Relaxed structures: TiTaNb2Co12

One point defect at a time was put into TiTaNb2Co12: Ti-on-Co antisite (next to 8 Co, 3 Nb and 1 Ti); Co-on-Nb antisite (site 2 of 2). The perfect cell has 48 atoms. Its lattice was held, and the atoms relaxed.

TiTaNb2Co12 (R3m), relaxed in r2SCAN:
{"group": "R3m", "cell": {"a": 5.072, "c": 24.852}, "sites": [["Co", "9b", 0, 0.5, 0.75], ["Co", "9b", 0, 0.5, 0.25], ["Co", "9b", 0.0019, 0.501, 0.9994], ["Co", "9b", 0.1677, 0.3353, 0.8339], ["Nb", "3a", 0, 0, 0.7499], ["Nb", "3a", 0, 0, 0.9997], ["Ta", "3a", 0, 0, 0.5002], ["Ti", "3a", 0, 0, 0.25]]}

TiTaNb2Co12 (R3m), relaxed in PBEsol:
{"group": "R3m", "cell": {"a": 5.054, "c": 24.756}, "sites": [["Co", "9b", 0.0001, 0.5001, 0.7499], ["Co", "9b", 0.0019, 0.501, 0.4994], ["Co", "9b", 0.1667, 0.3335, 0.5834], ["Co", "9b", 0.1676, 0.3353, 0.3339], ["Nb", "3a", 0, 0, 0.0002], ["Nb", "3a", 0, 0, 0.25], ["Ta", "3a", 0, 0, 0.4998], ["Ti", "3a", 0, 0, 0.7499]]}

A neutral Ti-on-Co antisite (next to 8 Co, 3 Nb and 1 Ti) in TiTaNb2Co12 (R3m), 48-atom cell, relaxed in r2SCAN:
48
Lattice="-2.5362 -1.4643 -8.2841 0 8.7857 0 7.6086 4.3928 0" pbc="T T T"
Co 2.536 2.939 -8.274
Co -1.278 5.12 -8.274
Co 1.278 5.127 -8.272
Nb 2.534 7.323 -8.279
Co 3.804 9.51 -8.271
Nb 5.001 11.595 -8.281
Ti -1.278 0.738 -8.199
Co 1.267 0.747 -8.239
Co -0.014 7.312 -8.235
Co -1.218 2.207 -6.207
Co 1.266 2.185 -6.221
Co 5.093 4.343 -6.2
Co 0.012 4.401 -6.213
Ti 2.562 4.377 -6.223
Co -1.26 6.592 -6.215
Co 1.298 6.571 -6.209
Co 3.85 6.566 -6.246
Co 2.561 8.771 -6.205
Ti 5.088 8.781 -6.227
Co 3.8 10.967 -6.201
Ti 0.107 8.718 -6.08
Co -0.001 1.455 -4.161
Co 1.278 3.673 -4.176
Co 3.791 3.663 -4.153
Co 2.549 5.849 -4.165
Ta -0.002 5.86 -4.151
Ta 5.08 5.854 -4.161
Co 3.812 8.058 -4.158
Co 6.322 8.078 -4.162
Co 5.057 10.244 -4.153
Ta 2.523 1.469 -4.135
Co 1.273 8.042 -4.14
Co -1.266 8.052 -4.145
Nb -0.066 2.972 -2.182
Co 1.226 0.731 -2.069
Nb 5.046 2.939 -2.068
Co 2.51 2.965 -2.074
Co 1.263 5.126 -2.079
Co 3.808 5.142 -2.087
Co 6.34 5.132 -2.074
Co -0.013 7.313 -2.077
Nb 2.525 7.331 -2.062
Co 5.054 7.336 -2.081
Co 6.315 9.533 -2.077
Co 3.763 9.539 -2.044
Co 0.009 4.422 -0.031
Nb 2.606 4.513 -0.007
Co 6.321 6.569 -0.027

A neutral Ti-on-Co antisite (next to 8 Co, 3 Nb and 1 Ti) in TiTaNb2Co12 (R3m), 48-atom cell, relaxed in PBEsol:
48
Lattice="-2.5269 -1.4589 -8.2522 0 8.7534 0 7.5807 4.3767 0" pbc="T T T"
Ti -1.27 0.734 -8.163
Co 1.263 0.743 -8.207
Co 2.526 2.928 -8.241
Co -1.273 5.102 -8.242
Co 1.273 5.108 -8.241
Co -0.014 7.285 -8.203
Nb 2.525 7.296 -8.248
Co 3.791 9.476 -8.239
Co -1.213 2.199 -6.185
Co 1.261 2.177 -6.199
Co 5.075 4.327 -6.179
Co 0.011 4.382 -6.19
Ti 2.551 4.363 -6.198
Co 1.293 6.548 -6.188
Co 3.836 6.542 -6.225
Co -1.257 6.568 -6.193
Co 2.55 8.739 -6.183
Ti 5.067 8.749 -6.204
Co 3.787 10.928 -6.178
Ti 0.107 8.685 -6.055
Co 1.274 3.66 -4.159
Co -0.002 1.45 -4.145
Ta 2.515 1.463 -4.118
Co 3.777 3.65 -4.137
Ta -0.002 5.838 -4.135
Co 2.539 5.829 -4.148
Ta 5.06 5.834 -4.146
Co -1.263 8.023 -4.13
Co 1.268 8.012 -4.125
Co 3.797 8.029 -4.142
Co 6.3 8.048 -4.144
Co 5.039 10.206 -4.137
Nb -0.063 2.959 -2.17
Co 1.222 0.73 -2.059
Nb 5.027 2.927 -2.06
Co 2.5 2.953 -2.064
Co 1.259 5.108 -2.069
Co 3.793 5.122 -2.079
Co 6.317 5.113 -2.064
Co -0.013 7.288 -2.069
Nb 2.517 7.304 -2.054
Co 5.037 7.308 -2.072
Co 6.293 9.497 -2.067
Co 3.75 9.504 -2.034
Co 0.008 4.407 -0.03
Nb 2.594 4.493 -0.01
Co 6.297 6.546 -0.026
Nb 7.511 13.014 0

A neutral Co-on-Nb antisite (site 2 of 2) in TiTaNb2Co12 (R3m), 48-atom cell, spin-polarized, relaxed in r2SCAN:
48
Lattice="-2.5362 -1.4643 -8.2841 0 8.7857 0 7.6086 4.3928 0" pbc="T T T"
Co -1.246 0.746 -8.274
Nb -0.044 2.954 -8.268
Co -1.289 5.14 -8.271
Co 1.275 5.094 -8.28
Co 3.806 5.099 -8.271
Co 0.023 7.334 -8.274
Nb 2.536 7.271 -8.268
Co 5.049 7.343 -8.28
Nb -2.492 -1.439 -8.244
Ti 0.001 0 -6.213
Co -1.278 2.212 -6.214
Co 1.259 2.192 -6.248
Co 3.805 2.197 -6.213
Co 0 4.393 -6.214
Ti 2.541 4.384 -6.213
Co 5.082 4.399 -6.179
Co -1.258 6.594 -6.179
Co 1.277 6.573 -6.214
Co 3.805 6.589 -6.214
Co 2.527 8.78 -6.248
Ti 5.067 8.795 -6.213
Ta 2.494 1.44 -4.18
Co -0.023 1.452 -4.154
Co 1.288 3.647 -4.156
Ta 0.042 5.833 -4.155
Ta 5.072 5.905 -4.155
Co 1.246 8.04 -4.154
Co 3.802 8.078 -4.156
Co 3.845 3.638 -4.092
Co 6.31 3.643 -4.083
Co 2.558 5.837 -4.147
Co 6.334 8.083 -4.147
Co 5.073 10.297 -4.092
Co 1.268 0.732 -2.072
Nb 0 2.929 -2.071
Co 2.614 2.926 -2.08
Co 5.072 2.929 -2.068
Co 1.269 5.125 -2.071
Co 3.845 5.055 -2.071
Co 6.302 5.058 -2.063
Co -0.078 7.322 -2.063
Nb 2.536 7.321 -2.071
Co 5.072 7.322 -2.071
Co 3.841 9.586 -2.08
Co 6.3 9.589 -2.071
Co 3.834 2.213 -0.058
Co 5.072 4.347 -0.049
Co 6.3 11.004 -0.049

A neutral Co-on-Nb antisite (site 2 of 2) in TiTaNb2Co12 (R3m), 48-atom cell, spin-polarized, relaxed in PBEsol:
48
Lattice="-2.5269 -1.4589 -8.2522 0 8.7534 0 7.5807 4.3767 0" pbc="T T T"
Nb -2.511 -1.45 -8.234
Co -1.247 0.732 -8.236
Nb -0.015 2.926 -8.243
Co -1.278 5.109 -8.236
Co 1.272 5.089 -8.239
Co 3.786 5.092 -8.236
Co 0.01 7.307 -8.236
Nb 2.527 7.278 -8.243
Co 5.044 7.31 -8.239
Ti 0 0 -6.19
Co -1.27 2.201 -6.191
Co 1.257 2.183 -6.205
Co 3.791 2.189 -6.19
Co 0 4.376 -6.191
Ti 2.539 4.357 -6.19
Co 5.061 4.378 -6.176
Co -1.258 6.571 -6.176
Co 1.271 6.553 -6.191
Co 3.79 6.565 -6.191
Co 2.519 8.751 -6.205
Ti 5.042 8.774 -6.19
Co -0.01 1.446 -4.142
Ta 2.511 1.45 -4.144
Co 1.278 3.644 -4.142
Co 3.82 3.629 -4.08
Co 6.288 3.63 -4.077
Ta 0.015 5.827 -4.134
Co 2.537 5.82 -4.139
Ta 5.054 5.853 -4.134
Co 1.247 8.021 -4.142
Co 3.795 8.039 -4.142
Co 6.309 8.041 -4.139
Co 5.053 10.247 -4.08
Co 1.263 0.729 -2.062
Nb 0 2.919 -2.061
Co 2.588 2.916 -2.065
Co 5.054 2.918 -2.059
Co 1.264 5.106 -2.062
Co 3.822 5.051 -2.062
Co 6.288 5.052 -2.06
Co -0.061 7.296 -2.06
Nb 2.527 7.294 -2.061
Co 5.054 7.296 -2.062
Co 3.819 9.537 -2.065
Co 6.285 9.538 -2.062
Co 3.82 2.205 -0.048
Co 5.055 4.342 -0.045
Co 6.288 10.96 -0.045
